Relaxed structures from a DFT study of Hf on C's site in SiC (F-43m)

They can include metastable forms and reference structures, such as a clean host or a free molecule. Learned potentials proposed many of the starting structures, and made any amorphous part.

A periodic cell (C71HfSi72, charge +2), relaxed in r2SCAN:
144
Lattice="-8.7134 -6.535 6.535 -8.7134 -6.535 -6.535 8.7134 -6.535 6.535" pbc="T T T"
C -9.765 -7.59 -5.413
Si -6.478 -6.972 -4.297
C -7.66 -7.748 -3.17
C -5.432 -5.473 -3.249
Si -10.89 -8.717 -2.183
Si -8.73 -6.554 -2.153
Si -4.338 -6.574 -2.155
Si -6.531 -8.784 -2.114
C -5.447 -11.987 -1.081
C -11.975 -9.806 -1.098
C -7.632 -9.84 -1.055
C -3.285 -9.799 -1.102
C -9.81 -7.637 -1.078
C -5.454 -7.636 -1.079
C -3.272 -5.44 -1.093
Si -8.721 -13.066 0.007
Si -4.355 -13.07 0.002
Si -10.879 -10.887 -0.008
Si -6.537 -10.909 0.017
Si -2.214 -10.884 -0.025
Si -8.713 -8.725 0.011
Si -4.363 -8.719 0.007
Si -6.535 -6.549 0.018
Si -2.184 -6.529 -0.003
Si -4.342 -4.352 0.014
Si -2.147 -2.152 0.01
Si 0.116 -12.955 0.116
C -5.447 -14.154 1.086
C -11.967 -11.992 1.08
C -7.631 -11.98 1.093
C -3.267 -11.982 1.091
C -9.807 -9.803 1.098
C -5.446 -9.812 1.09
C -1.213 -9.705 1.054
C -7.623 -7.634 1.094
C -3.302 -7.592 1.079
C 1.074 -7.607 1.078
C -5.455 -5.433 1.085
C -1.086 -5.444 1.074
C -3.251 -3.254 1.086
C 1.091 -3.273 1.092
Hf 1.859 -11.209 1.864
Si -10.879 -13.08 2.185
Si -6.537 -13.055 2.164
Si -2.213 -13.097 2.188
Si -12.947 -10.888 2.185
Si -8.713 -10.886 2.187
Si -4.361 -10.893 2.179
Si -0.44 -10.835 2.236
Si -10.873 -8.699 2.186
Si -6.535 -8.727 2.175
Si -2.248 -8.652 2.186
Si 2.177 -8.588 2.184
Si -8.707 -6.542 2.18
Si -4.372 -6.521 2.17
Si -0.017 -6.519 2.18
Si -2.168 -4.359 2.16
Si 2.173 -4.365 2.186
Si -0.024 -2.217 2.189
C -7.631 -14.127 3.233
C -5.444 -7.637 3.248
C -3.244 -5.449 3.231
C -11.975 -14.17 3.266
C -3.285 -14.174 3.274
C -9.808 -11.974 3.27
C -5.446 -11.983 3.261
C -11.961 -9.785 3.287
C -7.624 -9.795 3.278
C -3.279 -9.798 3.274
C 1.059 -9.788 3.286
C -9.788 -7.615 3.283
C -1.103 -7.615 3.264
C 3.28 -7.605 3.288
C 1.082 -5.45 3.272
C -1.101 -3.288 3.273
C 3.27 -3.287 3.277
C -1.211 -12.018 3.367
Si -6.531 -15.187 4.289
Si -8.714 -13.061 4.348
Si -6.535 -10.897 4.346
Si -6.529 -6.562 4.32
Si -4.301 -4.347 4.29
Si -10.89 -15.255 4.355
Si -4.363 -13.066 4.354
Si -10.873 -10.886 4.375
Si -2.247 -10.886 4.42
Si -8.698 -8.691 4.382
Si -4.369 -8.716 4.356
Si -0.044 -8.694 4.379
Si 4.372 -8.699 4.373
Si -2.184 -6.528 4.355
Si 2.168 -6.522 4.374
Si -0.005 -4.367 4.365
Si 4.357 -4.372 4.361
Si 2.178 -10.889 4.484
C -7.661 -16.242 5.324
C -5.353 -5.481 5.324
C -9.81 -14.15 5.436
C -5.453 -14.152 5.437
C -7.623 -11.979 5.439
C -5.444 -9.824 5.435
C -3.265 -7.633 5.44
C 1.079 -7.626 5.446
C -1.095 -5.45 5.447
C -9.766 -18.485 5.481
C -3.302 -11.993 5.479
C 1.074 -11.995 5.466
C -9.788 -9.789 5.457
C -1.103 -9.809 5.457
C 3.28 -9.784 5.465
C -7.593 -7.59 5.482
C 5.463 -7.615 5.457
Si -6.482 -17.371 6.1
Si -8.732 -15.225 6.519
Si -4.338 -15.228 6.499
Si -6.535 -13.054 6.524
Si -2.183 -13.076 6.542
Si -8.707 -10.893 6.53
Si -6.528 -8.752 6.51
Si -2.183 -8.718 6.545
Si 2.168 -8.698 6.549
Si -4.338 -6.551 6.522
Si -4.372 -10.903 6.551
Si -0.016 -10.892 6.554
C -5.433 -16.322 7.602
C -3.271 -14.166 7.632
C -5.454 -11.987 7.639
C -1.085 -11.998 7.628
C -3.244 -9.843 7.623
C 1.082 -9.799 7.622
C -5.352 -7.749 7.591
C -1.096 -7.624 7.622
Si -4.341 -13.059 8.72
Si -2.168 -10.912 8.712
Si 2.173 -10.885 8.707
Si -4.3 -8.784 8.726
Si -0.005 -8.706 8.705
Si 4.356 -8.711 8.701
C -3.25 -11.987 9.818
C 1.09 -11.979 9.799
C -1.101 -9.799 9.783
C 3.269 -9.795 9.787
Si -2.147 -13.062 10.92
Si -0.025 -10.884 10.855

A periodic cell (C71HfSi72, charge +4), relaxed in r2SCAN:
144
Lattice="-8.7134 -6.535 6.535 -8.7134 -6.535 -6.535 8.7134 -6.535 6.535" pbc="T T T"
C -9.827 -7.64 -5.419
Si -6.146 -7.085 -3.81
C -5.409 -5.461 -3.28
C -7.679 -7.727 -3.167
Si -10.871 -8.702 -2.19
Si -6.535 -8.82 -2.073
Si -4.276 -6.562 -2.124
C -14.122 -11.969 -1.079
C -11.946 -9.799 -1.094
C -3.271 -9.8 -1.094
C -9.801 -7.628 -1.077
C -5.439 -7.633 -1.081
C -3.247 -5.437 -1.075
C -7.639 -9.849 -1.045
Si -10.846 -10.884 -0.009
Si -6.528 -10.914 0.021
Si -2.213 -10.885 -0.008
Si -8.71 -8.716 0.017
Si -4.346 -8.726 0.015
Si -0.013 -8.679 -0.001
Si -6.531 -6.542 0.015
Si -2.166 -6.534 0.013
Si -4.358 -4.361 0.002
Si -2.199 -2.195 -0.007
C -14.122 -14.148 1.1
Hf -15.27 -11.981 1.087
C -11.931 -11.982 1.089
C -7.622 -11.982 1.089
C -3.271 -11.982 1.089
C -9.794 -9.8 1.1
C -5.446 -9.803 1.096
C -1.114 -9.789 1.062
C -7.617 -7.628 1.095
C -3.271 -7.619 1.09
C 1.097 -7.63 1.083
C -5.443 -5.447 1.089
C -1.074 -5.447 1.089
C -3.271 -3.275 1.087
C 1.099 -3.263 1.095
Si -10.846 -13.079 2.187
Si -6.529 -13.05 2.157
Si -2.214 -13.08 2.186
Si -12.955 -10.886 2.185
Si -8.701 -10.886 2.185
Si -4.359 -10.892 2.18
Si -0.161 -10.87 2.202
Si -10.869 -8.705 2.18
Si -6.532 -8.713 2.185
Si -2.199 -8.699 2.184
Si 2.176 -8.697 2.168
Si -8.703 -6.537 2.175
Si -4.358 -6.532 2.175
Si 0.009 -6.532 2.18
Si -2.166 -4.359 2.165
Si 2.183 -4.368 2.178
Si -0.013 -2.214 2.178
C -7.639 -14.115 3.223
C 1.111 -9.871 3.205
C -11.946 -14.164 3.272
C -3.273 -14.164 3.272
C -9.793 -11.972 3.272
C -5.445 -11.977 3.269
C -1.113 -12.011 3.283
C -11.963 -9.79 3.281
C -7.616 -9.787 3.289
C -3.269 -9.803 3.269
C -9.792 -7.613 3.277
C -5.443 -7.616 3.279
C -1.079 -7.636 3.256
C 3.269 -7.637 3.257
C -3.247 -5.457 3.253
C 1.098 -5.448 3.265
C -1.089 -3.279 3.268
C 3.275 -3.273 3.272
Si -6.536 -15.145 4.252
Si -4.348 -13.058 4.348
Si -0.012 -8.723 4.348
Si -6.534 -6.52 4.336
Si -2.156 -6.538 4.347
Si -4.276 -4.332 4.303
Si -10.871 -15.261 4.368
Si -8.71 -13.055 4.357
Si -0.012 -13.073 4.392
Si -10.869 -10.891 4.366
Si -6.531 -10.89 4.363
Si -2.199 -10.888 4.371
Si 2.179 -10.909 4.375
Si -8.725 -8.706 4.364
Si -4.36 -8.716 4.355
Si 4.353 -8.713 4.358
Si 2.182 -6.539 4.351
Si 0.003 -4.373 4.355
Si 4.367 -4.371 4.366
C -7.68 -16.235 5.343
C -9.826 -18.488 5.429
C -5.44 -14.156 5.442
C -9.803 -14.149 5.444
C -7.616 -11.98 5.448
C 1.1 -11.994 5.445
C -1.079 -9.817 5.435
C 3.269 -9.814 5.433
C -3.25 -7.638 5.432
C 1.097 -7.643 5.424
C 5.444 -7.626 5.444
C -1.079 -5.456 5.441
C 3.269 -5.453 5.444
C -3.269 -11.983 5.451
C -9.792 -9.793 5.457
C -5.444 -9.791 5.456
C -7.601 -7.558 5.508
Si -6.16 -16.891 6.001
Si -4.276 -15.199 6.512
Si -6.532 -13.061 6.536
Si -2.165 -13.059 6.537
Si -8.704 -10.896 6.534
Si -4.357 -10.897 6.536
Si 0.01 -10.892 6.538
Si -6.535 -8.73 6.546
Si -2.155 -8.724 6.532
Si 2.181 -8.716 6.527
Si 8.552 -6.56 6.509
Si -4.241 -6.542 6.528
Si 0.012 -6.543 6.527
Si 4.354 -6.538 6.533
C -5.41 -16.349 7.615
C -3.248 -14.145 7.636
C -5.442 -11.982 7.624
C -1.073 -11.982 7.624
C -3.247 -9.819 7.612
C 1.096 -9.801 7.618
C -1.08 -7.628 7.613
C 3.268 -7.627 7.617
Si -4.358 -13.067 8.711
Si -2.165 -10.905 8.71
Si 2.182 -10.886 8.697
Si -4.275 -8.765 8.736
Si 0.003 -8.713 8.696
Si 4.366 -8.704 8.699
C -3.269 -11.981 9.796
C 1.1 -11.97 9.803
C -1.089 -9.801 9.79
C 3.274 -9.796 9.796
Si -2.199 -13.076 10.876
Si -0.012 -10.89 10.855

A periodic cell (C71HfSi72, charge +1, atomic moments summing to 0.5 μB), relaxed in r2SCAN:
144
Lattice="-8.7134 -6.535 6.535 -8.7134 -6.535 -6.535 8.7134 -6.535 6.535" pbc="T T T"
C -9.773 -7.598 -5.419
Si -6.387 -6.983 -4.206
C -7.666 -7.744 -3.16
C -5.435 -5.488 -3.248
Si -10.888 -8.716 -2.183
Si -4.346 -6.572 -2.16
Si -6.533 -8.781 -2.11
Si -8.731 -6.555 -2.148
C -11.971 -9.805 -1.098
C -7.633 -9.843 -1.051
C -3.282 -9.801 -1.098
C -9.811 -7.639 -1.073
C -5.453 -7.638 -1.072
C -3.273 -5.444 -1.092
Si -8.722 -13.067 0.007
Si -10.884 -10.888 -0.005
Si -6.536 -10.912 0.017
Si -2.201 -10.887 -0.02
Si -8.716 -8.727 0.014
Si -4.361 -8.719 0.009
Si -0.018 -8.688 -0.015
Si -6.536 -6.548 0.017
Si -2.184 -6.527 -0.003
Si -4.349 -4.354 0.006
Si -2.15 -2.154 0.01
Si 0.123 -12.949 0.123
C -1.209 -9.697 1.049
C -11.972 -11.992 1.082
C -7.632 -11.98 1.094
C -3.264 -11.982 1.093
C -9.81 -9.805 1.1
C -5.445 -9.814 1.091
C -7.623 -7.636 1.096
C -3.304 -7.59 1.081
C 1.075 -7.612 1.08
C -5.458 -5.432 1.087
C -1.084 -5.444 1.075
C -3.257 -3.257 1.083
C 1.092 -3.27 1.094
Hf 1.773 -11.296 1.782
Si -10.884 -13.079 2.186
Si -6.537 -13.056 2.163
Si -2.2 -13.094 2.187
Si -12.993 -10.897 2.177
Si -8.715 -10.887 2.187
Si -4.358 -10.895 2.18
Si -10.883 -8.705 2.186
Si -6.533 -8.727 2.178
Si -2.244 -8.649 2.185
Si 2.168 -8.635 2.175
Si -8.707 -6.544 2.184
Si -4.374 -6.519 2.171
Si -0.014 -6.522 2.18
Si -2.167 -4.359 2.159
Si 2.171 -4.364 2.187
Si -0.021 -2.205 2.187
Si -0.446 -10.743 2.328
C -7.633 -14.124 3.232
C -3.242 -5.448 3.229
C -11.971 -14.172 3.27
C -3.282 -14.172 3.273
C -9.81 -11.973 3.269
C -5.445 -11.983 3.26
C -11.979 -9.795 3.279
C -7.625 -9.798 3.277
C -3.278 -9.799 3.275
C 1.045 -9.791 3.287
C -9.793 -7.621 3.282
C -5.444 -7.635 3.252
C -1.102 -7.611 3.266
C 3.268 -7.622 3.279
C 1.082 -5.45 3.273
C -1.098 -3.286 3.271
C 3.269 -3.286 3.279
C -1.206 -12.024 3.376
Si -6.534 -15.183 4.293
Si -8.717 -13.06 4.348
Si -6.534 -10.897 4.348
Si -6.53 -6.558 4.334
Si -4.298 -4.349 4.293
Si -10.888 -15.256 4.357
Si -4.362 -13.066 4.355
Si -10.884 -10.888 4.37
Si -2.243 -10.889 4.425
Si 2.169 -10.899 4.441
Si -8.698 -8.693 4.382
Si -4.367 -8.716 4.358
Si -0.04 -8.702 4.374
Si 4.363 -8.707 4.367
Si -2.182 -6.528 4.355
Si 2.167 -6.531 4.369
Si -0.007 -4.367 4.366
Si 4.358 -4.373 4.362
C -7.666 -16.234 5.329
C -5.344 -5.486 5.33
C -9.811 -14.147 5.436
C -5.453 -14.147 5.437
C -7.624 -11.979 5.439
C -5.444 -9.822 5.439
C -3.261 -7.635 5.44
C 1.075 -7.625 5.448
C -1.097 -5.449 5.45
C -9.774 -18.491 5.475
C -3.303 -11.994 5.482
C 1.076 -11.995 5.463
C -9.793 -9.792 5.454
C -1.102 -9.808 5.463
C 3.269 -9.794 5.451
C -7.598 -7.598 5.475
C 5.457 -7.62 5.453
C 3.267 -5.455 5.452
Si -6.391 -17.28 6.095
Si -4.346 -15.235 6.503
Si -6.536 -13.058 6.527
Si -2.184 -13.077 6.546
Si -8.708 -10.89 6.53
Si -6.529 -8.74 6.514
Si -2.182 -8.72 6.546
Si 2.167 -8.704 6.541
Si -4.335 -6.552 6.522
Si 4.361 -6.537 6.536
Si -4.373 -10.904 6.553
Si -0.013 -10.894 6.552
C -5.435 -16.324 7.588
C -3.273 -14.166 7.63
C -5.457 -11.987 7.64
C -1.082 -11.999 7.63
C -3.241 -9.847 7.626
C 1.082 -9.799 7.624
C -5.343 -7.746 7.586
C -1.097 -7.623 7.624
C 3.266 -7.622 7.619
Si -4.35 -13.067 8.72
Si -2.167 -10.916 8.716
Si 2.171 -10.885 8.71
Si -4.297 -8.782 8.726
Si -0.007 -8.707 8.707
Si 4.357 -8.712 8.702
C -3.256 -11.992 9.816
C 1.091 -11.98 9.804
C -1.098 -9.802 9.788
C 3.269 -9.794 9.789
Si -2.15 -13.063 10.919
Si -0.022 -10.887 10.869

A periodic cell (C71HfSi72, charge +3, atomic moments summing to 0.7 μB), relaxed in r2SCAN:
144
Lattice="-8.7134 -6.535 6.535 -8.7134 -6.535 -6.535 8.7134 -6.535 6.535" pbc="T T T"
Si -6.173 -7.07 -3.825
C -5.423 -5.455 -3.27
C -7.685 -7.735 -3.157
Si -10.876 -8.703 -2.188
Si -6.539 -8.819 -2.072
Si -4.292 -6.556 -2.126
C -14.138 -11.972 -1.085
C -11.959 -9.799 -1.092
C -3.265 -9.801 -1.091
C -9.805 -7.629 -1.075
C -5.442 -7.635 -1.078
C -3.254 -5.436 -1.075
C -7.642 -9.851 -1.041
Si -10.86 -10.885 -0.007
Si -6.528 -10.915 0.022
Si -2.189 -10.888 -0.004
Si -8.715 -8.717 0.017
Si -4.344 -8.726 0.015
Si -0.018 -8.679 0.001
Si -6.534 -6.538 0.012
Si -2.171 -6.531 0.011
Si -4.359 -4.355 0.006
Si -2.188 -2.189 -0.005
C -14.137 -14.156 1.094
Hf -15.345 -11.983 1.096
C -11.947 -11.981 1.089
C -7.625 -11.981 1.089
C -3.261 -11.981 1.089
C -9.802 -9.801 1.098
C -5.442 -9.806 1.094
C -1.104 -9.784 1.071
C -7.619 -7.627 1.092
C -3.268 -7.618 1.09
C 1.095 -7.625 1.083
C -5.445 -5.446 1.089
C -1.078 -5.446 1.089
C -3.268 -3.273 1.088
C 1.095 -3.267 1.094
C -1.103 -1.107 1.106
Si -10.86 -13.076 2.185
Si -2.189 -13.073 2.181
Si -6.528 -13.047 2.155
Si -12.982 -10.887 2.183
Si -8.706 -10.89 2.179
Si -4.35 -10.891 2.178
Si -0.09 -10.862 2.208
Si -10.879 -8.706 2.18
Si -6.533 -8.718 2.18
Si -2.188 -8.702 2.183
Si 2.167 -8.691 2.184
Si -8.708 -6.538 2.175
Si -4.359 -6.536 2.173
Si 0.005 -6.532 2.182
Si -2.171 -4.36 2.168
Si 2.179 -4.368 2.179
Si -0.017 -2.212 2.177
C -7.642 -14.11 3.219
C -11.959 -14.162 3.271
C -3.265 -14.16 3.268
C -9.802 -11.972 3.268
C -5.441 -11.976 3.264
C -1.103 -11.998 3.285
C -11.975 -9.792 3.278
C -7.62 -9.802 3.269
C -3.264 -9.801 3.268
C 1.101 -9.808 3.264
C -9.796 -7.621 3.27
C -5.443 -7.619 3.271
C -1.083 -7.627 3.264
C 3.27 -7.628 3.263
C -3.255 -5.455 3.254
C 1.095 -5.448 3.269
C -1.093 -3.281 3.271
C 3.271 -3.276 3.276
Si -6.539 -15.142 4.25
Si -4.343 -13.055 4.344
Si -8.717 -8.721 4.348
Si -6.546 -6.539 4.333
Si -2.165 -6.537 4.349
Si -4.293 -4.334 4.305
Si -10.876 -15.258 4.366
Si -8.715 -13.053 4.353
Si -0.017 -13.069 4.391
Si -10.878 -10.889 4.364
Si -6.532 -10.892 4.353
Si -2.187 -10.887 4.367
Si 2.167 -10.887 4.381
Si -4.36 -8.718 4.351
Si -0.004 -8.706 4.364
Si 4.353 -8.708 4.362
Si 2.181 -6.535 4.36
Si -0.002 -4.373 4.359
Si 4.37 -4.371 4.368
C -7.685 -16.224 5.333
C -9.806 -14.145 5.442
C -5.442 -14.149 5.437
C -7.619 -11.979 5.444
C -3.267 -11.98 5.45
C 1.094 -11.988 5.446
C -9.797 -9.8 5.449
C -5.443 -9.799 5.45
C -1.083 -9.806 5.443
C 3.271 -9.807 5.442
C -7.613 -7.62 5.447
C -3.262 -7.634 5.435
C 1.094 -7.625 5.443
C 5.45 -7.625 5.444
C -1.088 -5.454 5.444
C 3.273 -5.45 5.448
Si -6.178 -16.893 6.004
Si -4.292 -15.197 6.515
Si -6.535 -13.058 6.533
Si -2.17 -13.059 6.537
Si -8.709 -10.895 6.531
Si -4.359 -10.898 6.532
Si 0.005 -10.888 6.539
Si -6.547 -8.736 6.528
Si -2.165 -8.72 6.532
Si 2.181 -8.709 6.533
Si 8.626 -6.564 6.505
Si -4.269 -6.539 6.53
Si 0.008 -6.537 6.533
Si 4.364 -6.535 6.534
C -5.423 -16.341 7.618
C -3.255 -14.143 7.634
C -5.445 -11.98 7.624
C -1.078 -11.981 7.624
C -3.255 -9.818 7.613
C 1.095 -9.799 7.621
C -1.089 -7.625 7.615
C 3.272 -7.621 7.619
Si -4.359 -13.063 8.716
Si -2.17 -10.903 8.71
Si 2.179 -10.888 8.701
Si -4.291 -8.764 8.733
Si -0.001 -8.709 8.695
Si 4.37 -8.7 8.698
C -3.267 -11.981 9.798
C 1.095 -11.973 9.802
C -1.092 -9.797 9.787
C 3.271 -9.791 9.79
Si -2.187 -13.075 10.881
Si -0.017 -10.892 10.857
C -1.102 -11.963 11.962

A periodic cell (C35HfSi36, charge +2), relaxed in r2SCAN:
72
Lattice="0 -4.3567 8.7134 8.7134 0 4.3567 -4.3567 8.7134 0" pbc="T T T"
C -1.17 3.316 1.068
Si -0.198 2.232 2.216
Si -2.235 4.375 2.176
Si 0.03 6.493 2.201
Si 2.556 -0.543 2.711
C 1.083 3.257 3.231
C -1.163 1.076 3.301
C 3.293 1.094 3.279
C -1.117 5.431 3.274
C 3.243 5.433 3.256
C 1.097 7.614 3.269
C 1.002 -1.176 3.363
Si 6.514 2.179 4.348
Si -0.052 0.011 4.371
Si 4.402 -0.013 4.385
Si 2.156 2.207 4.359
Si -0.024 4.338 4.355
Si 4.329 4.362 4.352
Si -2.219 6.446 4.444
Si 2.181 6.527 4.358
C 1.051 1.13 5.399
C -1.113 3.267 5.44
C 3.25 3.268 5.436
C 1.078 5.424 5.427
C 5.407 5.459 5.448
C 3.241 -1.095 5.455
C 5.439 1.095 5.456
C -3.309 5.405 5.494
C 3.245 7.613 5.451
Si -0.051 -2.185 6.531
Si 6.528 -0.008 6.528
Si 2.144 0.093 6.462
Si -0.038 2.191 6.532
Si 4.348 2.195 6.527
Si -2.225 4.307 6.546
Si 2.16 4.348 6.536
Si 0.039 6.53 6.507
Si 4.31 6.519 6.53
C 1.002 -0.997 7.537
C 5.446 -1.101 7.613
C -1.12 1.1 7.619
C 3.246 1.111 7.607
C -3.299 3.209 7.589
C 1.058 3.262 7.619
C 5.419 3.274 7.626
C -1.109 5.407 7.636
C 3.242 5.431 7.625
Si 2.558 -1.673 8.138
Si 6.534 -2.18 8.704
Si -0.053 0.024 8.71
Si 4.391 0.04 8.674
Si -2.234 2.167 8.697
Si 2.158 2.19 8.706
Si 6.491 2.188 8.726
Si -4.338 4.349 8.704
Si 4.322 4.341 8.717
Si 0.022 4.356 8.726
C 5.457 -3.276 9.798
C 3.285 -1.077 9.773
C 7.589 -1.087 9.804
C 1.071 1.08 9.784
C 5.419 1.09 9.801
C -1.113 3.274 9.796
C 3.241 3.254 9.8
Hf 1.95 -3.056 10.006
Si 4.435 -2.174 10.877
Si 2.157 0.023 10.882
Si 6.511 0.01 10.886
Si 4.327 2.162 10.877
Si 2.188 4.349 10.898
C 7.597 -3.261 11.981
C 5.422 -1.076 11.983

A periodic cell (C35HfSi36, charge +2), relaxed in r2SCAN:
72
Lattice="0 -4.3567 8.7134 8.7134 0 4.3567 -4.3567 8.7134 0" pbc="T T T"
C -1.234 3.371 1.016
Hf 1.734 1.423 1.77
Si -2.273 4.416 2.16
Si 0.049 6.485 2.174
Si -0.429 2.352 2.262
Si 2.687 -0.584 2.686
C 1.049 3.206 3.217
C 3.238 5.42 3.236
C 1.032 -1.092 3.288
C -1.198 1.075 3.314
C 3.343 1.075 3.336
C -1.113 5.43 3.251
C 1.117 7.608 3.255
Si 6.483 2.186 4.318
Si -0.034 4.327 4.341
Si 4.327 4.363 4.334
Si 2.186 6.525 4.336
Si -0.043 0.023 4.362
Si 4.411 -0.041 4.397
Si 2.17 2.181 4.406
Si -2.191 6.488 4.414
C 1.059 1.112 5.414
C -1.125 3.253 5.424
C 3.258 3.273 5.428
C -3.309 5.432 5.45
C 1.095 5.42 5.388
C 5.387 5.488 5.423
C 3.246 7.647 5.431
C 3.26 -1.102 5.463
C 5.448 1.095 5.454
Si -0.063 -2.163 6.489
Si 2.162 0.047 6.48
Si 6.505 -0.016 6.527
Si -0.035 2.189 6.521
Si 4.344 2.18 6.525
Si -2.211 4.327 6.511
Si 2.165 4.358 6.516
Si 0.031 6.513 6.484
Si 4.312 6.558 6.508
C 1.007 -1.002 7.497
C -1.047 5.404 7.522
C 5.421 -1.108 7.601
C -1.135 1.109 7.595
C 3.245 1.089 7.602
C -3.307 3.284 7.615
C 1.073 3.262 7.597
C 5.406 3.28 7.612
C 3.243 5.454 7.602
Si 2.251 -2.041 8.297
Si -0.003 -4.259 8.728
Si 6.516 -2.177 8.684
Si -0.052 0.026 8.668
Si 4.327 -0.021 8.669
Si -2.228 2.194 8.686
Si 2.166 2.184 8.684
Si 6.449 2.183 8.737
Si 0.01 4.356 8.678
Si 4.316 4.36 8.697
C 3.217 -1.178 9.748
C -1.07 3.247 9.75
C 5.443 -3.283 9.778
C 7.577 -1.076 9.769
C 1.079 1.061 9.759
C 5.371 1.071 9.801
C 3.241 3.264 9.783
Si 2.15 0.006 10.847
Si 4.415 -2.196 10.867
Si 6.496 0.012 10.867
Si 4.317 2.183 10.878
Si 2.181 4.353 10.879
C 7.589 -3.235 11.958
C 5.403 -1.077 11.955

A periodic cell (C35HfSi36, charge +4), relaxed in r2SCAN:
72
Lattice="0 -4.3567 8.7134 8.7134 0 4.3567 -4.3567 8.7134 0" pbc="T T T"
C -1.215 3.329 1.047
Hf 1.842 1.66 1.869
Si -0.454 2.216 2.237
Si -2.265 4.383 2.176
Si 0.078 6.444 2.187
Si 2.596 -0.61 2.61
C 1.061 3.188 3.225
C 1.04 -1.128 3.303
C -1.222 1.031 3.349
C 3.325 1.012 3.325
C -1.107 5.428 3.26
C 3.255 5.413 3.261
C 1.105 7.589 3.266
Si 6.492 2.166 4.333
Si 4.444 -0.065 4.438
Si -0.045 -0.003 4.39
Si -0.03 4.324 4.365
Si 4.337 4.336 4.353
Si 2.198 6.51 4.357
Si 2.177 2.153 4.478
Si -2.185 6.44 4.451
C 1.058 1.082 5.44
C -1.111 3.227 5.431
C 1.116 5.399 5.398
C 5.398 5.452 5.436
C 3.267 -1.123 5.454
C 5.453 1.08 5.467
C 3.272 3.247 5.454
C -3.309 5.402 5.464
C 3.268 7.641 5.456
Si -0.059 -2.189 6.499
Si 2.168 0.021 6.497
Si -0.03 2.165 6.543
Si -2.195 4.299 6.514
Si 2.173 4.334 6.535
Si 0.047 6.484 6.488
Si 4.315 6.511 6.517
Si 6.497 -0.05 6.551
Si 4.353 2.158 6.551
C 1.026 -1.043 7.515
C -1.023 5.368 7.515
C 5.418 -1.137 7.618
C -1.124 1.076 7.614
C 3.251 1.062 7.615
C 1.081 3.237 7.612
C -3.28 3.276 7.645
C 5.42 3.257 7.631
C 3.25 5.428 7.614
Si 2.243 -2.131 8.286
Si -0.011 -4.29 8.72
Si 6.53 -2.2 8.692
Si -0.041 -0.011 8.682
Si 4.345 -0.026 8.681
Si -2.221 2.147 8.7
Si 2.18 2.166 8.692
Si 0.032 4.335 8.69
Si 4.319 4.332 8.708
Si 6.449 2.157 8.76
C 5.461 -3.307 9.785
C 3.226 -1.187 9.767
C 7.583 -1.103 9.786
C 1.087 1.042 9.763
C 5.377 1.051 9.829
C -1.064 3.215 9.773
C 3.25 3.24 9.803
Si 4.475 -2.223 10.881
Si 2.169 0.038 10.865
Si 6.507 -0.011 10.882
Si 4.33 2.169 10.897
Si 2.192 4.331 10.887
C 7.597 -3.254 11.975
C 5.418 -1.101 11.975
